Crystal record: Ca3Cu7MgZn (R3m)

This crystal was modelled from Ca3Cu7Zn2 (R-3m) by replacing 50% of the Zn by Mg in an ordered pattern.

The geometry is from r2SCAN (500 eV cutoff) under symmetry constraints. Values from the hybrid HSE06, PBEsol and the machine-learned potential MACE-MPA-0 follow a separate relaxation.

Computing times, on virtual CPUs of a shared AMD EPYC server
Method | k-points | One run
r2SCAN | 8×8×8 | 3 min on 1 CPU
PBEsol | 8×8×8 | 2.4 min on 1 CPU
r2SCAN (second run) | 8×8×8 | 61 s on 2 CPUs
HSE06 | 8×8×8 | 80 s on 16 CPUs
MACE-MPA-0 | n/a | under 1 s on 1 CPU
One run is the wall time to compute the 12-atom cell from scratch, at fixed geometry with those k-points, plus any analysis of its bands, orbitals and charges, which differs between methods.

HSE06 tends to make a metal's bands too wide and its moments too large, so a GGA is often nearer to measurement. The density of states is a broadened average over interpolated bands, and can be 20% or more from the value at the Fermi level itself.

The crystal is trigonal (R3m). Its primitive cell in fractional coordinates:
a, b, c = 5.264, 5.264, 8.948 Å; α, β, γ = 90°, 107.11°, 120°
Ca 0.0018 0.0009 0.0026
Ca 0.2836 0.1418 0.4254
Ca 0.7201 0.86 0.5801
Cu 0.997 0.4985 0.4954
Cu 0.6665 0.5846 0.2511
Cu 0.3265 0.4213 0.7479
Cu 0.6665 0.0819 0.2511
Cu 0.3265 0.9052 0.7479
Cu 0.1692 0.5846 0.2511
Cu 0.8426 0.4213 0.7479
Mg 0.6632 0.3316 0.9948
Zn 0.3365 0.6683 0.0048

Property | r2SCAN | HSE06 | PBEsol | MACE-MPA-0
Formation energy (eV/atom) | −0.106 | −0.102 | −0.109 | −0.133
Volume per atom (Å³) | 16.83 | 17.79 | 16.46 | 17.50
Bulk modulus (GPa) | 73 | n/a | 75 | 61
Density of states within 0.4 eV of E_F (states/eV per atom) | 0.46 | 0.40 | 0.49 | n/a
Shear modulus (GPa) | 23 | n/a | 26 | 24
Debye temperature from elasticity (K) | 272 | n/a | 285 | 277

It has no band gap in r2SCAN. It has none in HSE06 either.

At 0 K, PBEsol finds no imaginary vibration at the zone centre.